Trigonal Co2PdNi from first principles

The starting structure is that of Pd (Fm-3m), with 1/2 of the Pd replaced by Co and 1/4 of the Pd replaced by Ni in one ordered arrangement.

How was it computed?
Structure relaxed by PBEsol in a DFT program. Relaxed separately: the machine-learned potential MACE-MPA-0.

Computing times, on virtual CPUs of a shared Intel Xeon (Granite Rapids) server
Method | k-points | One run
PBEsol | 15×15×15 | 77 s on 16 CPUs
MACE-MPA-0 | n/a | under 1 s on 1 CPU
One run is the wall time to compute the 8-atom cell from scratch, at fixed geometry with those k-points, plus any analysis of its bands, orbitals and charges, which differs between methods.

The density of states is a broadened average over interpolated bands, and can be 20% or more from the value at the Fermi level itself. The spins were started parallel, and another order may lie lower.

Where are the atoms?
The crystal is trigonal (R-3m). Its primitive cell in fractional coordinates:
a, b, c = 2.554, 2.554, 16.515 Å; α, β, γ = 90°, 94.43°, 120°
Co 0.1187 0.5593 0.678
Co 0.8813 0.4407 0.322
Co 0.6269 0.8134 0.4403
Co 0.3731 0.1866 0.5597
Ni 0.8636 0.9318 0.7955
Ni 0.1364 0.0682 0.2045
Pd 0.618 0.309 0.927
Pd 0.382 0.691 0.073

What does the calculation predict?
Property | PBEsol | MACE-MPA-0
Formation energy (eV/atom) | 0.079 | 0.058
Spin moment per atom (μB) | 1.05 | n/a
Volume per atom (Å³) | 11.62 | 12.28
Bulk modulus (GPa) | n/a | 185
Density of states at E_F (states/eV per atom) | 1.19 | n/a

It has no band gap in PBEsol, and the states at the Fermi level are mainly Co d and Ni d.

What is known of its stability?
At 0 K, MACE-MPA-0 finds no imaginary vibration at the zone centre. In PBEsol it is unstable against its elements.